Relaxed structures: Ti2CrCo

Superlattices of Ti2CrCo and Ti2MoCo were built with (110) interfaces. Each has n planes of Cr and then n of Mo, and n was varied. Each stands free: its atoms and lattice relaxed, so the two kinds of layer share one in-plane lattice. The two pure crystals are given unstrained, in the same structure.

Ti2CrCo (P4/mmm), relaxed in PBEsol:
{"group": "P4/mmm", "cell": {"a": 2.953, "c": 5.94}, "sites": [["Co", "1d", 0.5, 0.5, 0.5], ["Cr", "1c", 0.5, 0.5, 0], ["Ti", "2g", 0, 0, 0.2491]]}
